HoVB3C (Pbam)

The starting structure is that of TmFeB4 (Pbam), with Tm replaced by Ho, Fe replaced by V, and the B on one of its sites replaced by C.

VASP relaxed the atoms and the lattice in PBE, with PBE PAW potentials (B, C, V_pv, Ho_3), a 520 eV cutoff, Gaussian smearing of 0.1 eV and 5×3×8 k-points along the computed cell's own vectors. The spins are collinear and spin–orbit coupling is left out, so no moment has an orbital part. An atom's moment is the part within a sphere round it, so the atoms' moments needn't add up to the cell's. In a test, a search of spin orders like the one below ended with antiparallel spins for three in four known antiferromagnets, and with parallel ones for seven in eight ferromagnets.

Computing times, on virtual CPUs of a shared Intel Xeon server
Method | k-points | Work | Runs | Total CPU time
PBE (VASP) | 5×3×8 | 1 cell of 24 atoms, relaxed | 7 | 3.2 h
A total includes any relaxation, mostly from another method's geometry, and further runs for band edges, spin states, other properties or references, whose cells and meshes can differ.

The 4f electrons of Ho are frozen in the core, as in Ho³⁺, so no computed moment includes theirs. By Hund's rules the free ion has 10 μB, from spin and orbit together, and a crystal's field can lower that. The PBE formation energy is against the pure elements, each relaxed by the same method, and has no fitted corrections. In a test on known compounds, such values lay typically 0.05 eV per atom from measured enthalpies, and over 0.18 in one case of ten. It doesn't show whether the crystal is stable against other compounds.

Property | Method and value
Net spin moment of the 24-atom cell, without the 4f electrons of Ho | PBE gives 0.00 μB
Formation energy | PBE gives −0.569 eV/atom
Volume | PBE gives 9.57 Å³ per atom

In PBE the state given has antiparallel spins that cancel, and no gap or one of under 0.1 eV. Its spins started with sizes of 2.5 μB on V. The crystal was first relaxed from a start with parallel spins, and two other patterns of signs were then tried at that geometry. The lower lay 3 meV per atom of V below the first state, so it was relaxed in its turn and is the one given. The first had no atom with a moment of 0.1 μB or more, with a net moment of 0.00 μB for this cell. So small a difference leaves the true order open. The relaxation kept the symmetry of the atoms and their starting spins. Any distortions of under 0.02 Å were then averaged out.

The crystal is orthorhombic (Pbam). Its 24-atom cell in extended XYZ format, in Å:
24
Lattice="5.8174 0 0 0 11.0322 0 0 0 3.5774" pbc="T T T"
B 0.645 0.557 0
B 5.172 10.475 0
B 2.263 6.074 0
B 3.554 4.959 0
B 0.8 5.161 0
B 5.018 5.871 0
B 2.109 10.677 0
B 3.708 0.355 0
B 1.273 3.434 0
B 4.544 7.598 0
B 1.635 8.95 0
B 4.182 2.082 0
C 0.152 2.127 0
C 5.665 8.906 0
C 2.756 7.643 0
C 3.061 3.389 0
V 2.192 4.58 1.789
V 3.626 6.452 1.789
V 0.717 10.096 1.789
V 5.1 0.936 1.789
Ho 2.219 1.642 1.789
Ho 3.599 9.39 1.789
Ho 0.69 7.158 1.789
Ho 5.127 3.874 1.789

Spin moments in μB, without the 4f electrons of Ho, in the same order of atoms:
PBE: 0.00 0.00 0.00 0.00 −0.01 0.01 −0.01 0.01 −0.01 0.01 −0.01 0.01 0.01 −0.01 0.01 −0.01 0.41 −0.41 0.41 −0.41 0.00 0.00 0.00 0.00